HgZn3Te2Se2 (Cm)

HgZn3Te2Se2 was derived from HgZn3S4 (Cm; itself made from ZnS by substitution) by replacing S by Se, then replacing 50% of the Se by Te in an ordered pattern.

The geometry is from r2SCAN (VASP, 450 eV cutoff) under symmetry constraints. Single-point runs followed with the hybrid HSE06@PBE (GPAW). Values from PBEsol (VASP) follow a separate relaxation.

Computing times, on virtual CPUs of a shared server
Method | k-points | One run
r2SCAN (VASP) | 7×4×7 | not given
r2SCAN (GPAW) | 7×4×7 | 10 min on 8 CPUs
PBEsol (VASP) | 7×4×7 | not given
GLLB-SC (GPAW) | 7×4×7 | 4.9 min on 2 CPUs
HSE06@PBE (GPAW) | 4×3×4 | 6.1 min on 6 CPUs
One run is the wall time to compute the 8-atom cell from scratch, at fixed geometry with those k-points, plus any analysis of its bands, orbitals and charges, which differs between methods.

Spin-orbit coupling is left out of the properties listed below, though the crystal holds Hg and Te.

{"space_group": "Cm (No. 8)", "abc_angstrom": [15.758, 4.234, 7.339], "angles": [90, 117.38, 90], "sites": [["Te", "2a", 0.299, 0, 0.9713], ["Se", "2a", 0.5595, 0, 0.8777], ["Se", "2a", 0.8185, 0, 0.4804], ["Te", "2a", 0.0766, 0, 0.4215], ["Zn", "2a", 0.7379, 0, 0.089], ["Zn", "2a", 0.9996, 0, 0.6724], ["Zn", "2a", 0.2638, 0, 0.5806], ["Hg", "2a", 0.4951, 0, 0.1571]]}

Hg has 1 Se at 2.67 and 3 Te at 2.74 to 2.76 Å.

Property | r2SCAN | HSE06@PBE | PBEsol
Band gap (eV) | 0.73 | 1.02 | 0.24
Formation energy (eV/atom) | −0.533 | n/a | −0.396
Volume per atom (Å³) | 27.17 | n/a | 26.64
Harmonic-mean electron mass (m_e) | 0.087 | n/a | n/a
Harmonic-mean hole mass (m_e) | 0.24 | n/a | n/a

In r2SCAN the gap is direct; the valence edge is mainly Te p.

At 0 K, the machine-learned potential PET-MAD-S 1.6 finds no imaginary vibration in a supercell of 16 atoms. Its r2SCAN energy of mixing from HgZn3Se4 and HgZn3Te4 in the Cm structure is +29 meV/atom.